Li2Al2SeTe3 (P3m1)

Li2Al2SeTe3 was built from In2Ga2SeTe3 (P3m1; itself made from GaTe by substitution) by replacing Ga by Al, then replacing In by Li.

How was it computed?
Our DFT code relaxed the cell in rVV10, with our DFT code's soft PAW datasets, plane waves to 420 eV, Gaussian smearing of 0.1 eV. A copy was also relaxed with r2SCAN+rVV10 (VASP).

Computing times, on virtual CPUs of a shared AMD EPYC server
Method | k-points | One run
rVV10 (our DFT code) | 10×10×2 | 40 s on 1 CPU
rMS-RPBEl (VASP) | 10×10×2 | not given
r2SCAN+rVV10 (VASP) | 10×10×2 | not given
HSE06 (our DFT code) | 6×6×1 | 1.8 min on 1 CPU
One run is the wall time to compute the 8-atom cell from scratch, at fixed geometry with those k-points, plus any analysis of its bands, orbitals and charges, which differs between methods.

A machine-learned potential finds that this structure, once disturbed, distorts and gains at least 463 meV per atom. The density of states is a broadened average over interpolated bands, and can be 20% or more from the value at the Fermi level itself. The geometry comes from the rVV10 functional, which tends to make lattice constants too large, by up to about 3%.

Where are the atoms?
{"space_group": "P3m1 (No. 156)", "abc_angstrom": [4.012, 4.012, 16.712], "angles": [90, 90, 120], "sites": [["Al", "1b", 0.3333, 0.6667, 0.1677], ["Al", "1c", 0.6667, 0.3333, 0.8364], ["Se", "1b", 0.3333, 0.6667, 0.9031], ["Li", "1c", 0.6667, 0.3333, 0.6681], ["Li", "1b", 0.3333, 0.6667, 0.3355], ["Te", "1c", 0.6667, 0.3333, 0.4277], ["Te", "1c", 0.6667, 0.3333, 0.0855], ["Te", "1b", 0.3333, 0.6667, 0.576]]}

What is known of its stability?
At 0 K, rVV10 finds it unstable, with imaginary vibration at the zone centre (down to 45i cm⁻¹).

What does the calculation predict?
Property | rVV10 | r2SCAN+rVV10
Formation energy (eV/atom) | −0.155 | −0.159
Volume per atom (Å³) | 29.11 | 27.90
Density of states at E_F (states/eV per atom) | 0.95 | 0.88
Highest phonon at Γ (cm⁻¹) | 327 | n/a

It has no band gap in rVV10.